Relaxed structures: Sb4STe5

One point defect at a time was put into Sb4STe5: Sb vacancy (site 2 of 4); Sb interstitial. The perfect cell has 30 atoms. Its lattice was held, and the atoms relaxed.

A neutral Sb vacancy (site 2 of 4) in Sb4STe5 (P1), 30-atom cell, relaxed in PBE+D3(BJ) (VASP):
29
Lattice="7.2769 -4.2089 0.0289 -2.3863 4.2089 9.8864 -7.2769 -8.4178 -0.0289" pbc="T T T"
Sb -1.222 -6.384 1.933
Sb -1.126 -10.447 1.994
Sb -1.099 -2.041 1.986
Sb -4.924 -4.31 2.08
Sb 2.386 -4.141 2.074
Te -2.508 -8.427 3.519
Te -6.039 -6.456 3.643
Te 1.169 -6.317 3.736
Te -2.388 -4.233 3.661
Te 4.921 -4.17 3.724
Te 1.224 -2.051 3.695
Te -3.669 -6.36 6.066
Te -3.621 -2.095 6.101
Te 3.629 -2.073 6.162
S 0.074 -4.278 6.507
S -7.186 -4.145 6.461
S 0.067 -0.04 6.556
Sb -1.059 -6.304 7.786
Sb -4.935 -4.211 7.81
Sb 2.301 -4.25 7.884
Sb -1.044 -1.987 7.864
Sb -1.113 2.123 7.858
Sb 2.425 0.033 8.044
Te -2.366 0.03 9.735
Te -2.326 -8.43 9.761
Te -2.376 -4.214 9.775
Te -6.081 -2.172 9.828
Te -6.067 -6.265 9.855
Te 1.245 -2.128 9.872

A neutral Sb interstitial in Sb4STe5 (P1), 30-atom cell, relaxed in PBE+D3(BJ) (VASP):
31
Lattice="7.2769 -4.2089 0.0289 -2.3863 4.2089 9.8864 -7.2769 -8.4178 -0.0289" pbc="T T T"
Te -3.508 -10.467 0.071
Te 3.714 -6.317 0.099
Te 0.004 -0.083 0.124
Te 0.11 -4.097 0.219
Sb -4.726 -8.246 1.918
Sb -1.1 -6.324 1.949
Sb -4.752 -4.228 1.874
Sb 2.549 -4.199 2.006
Sb -1.108 -10.502 2.086
Sb -1.173 -2.087 2.101
Te 1.359 -6.411 3.628
Te 1.397 -1.908 3.647
Te -2.284 -8.349 3.737
Te -5.994 -6.257 3.739
Te -2.408 -4.271 3.707
Te 4.99 -4.142 3.862
S -0.344 -5.609 5.894
Te -3.534 -2.07 6.144
Sb 0.46 -3.369 6.166
Te -3.666 -6.407 6.251
Te 3.892 -1.975 6.265
S -7.215 -4.406 6.65
S 0.104 0.059 6.694
Sb -4.884 -4.229 7.881
Sb -4.618 0.112 7.858
Sb 2.395 0.024 7.992
Sb -0.985 2.104 8.04
Sb -1.212 -6.524 8.066
Sb -1.204 -1.942 8.058
Te -5.908 -2.028 9.73
Te -2.324 -4.225 9.767
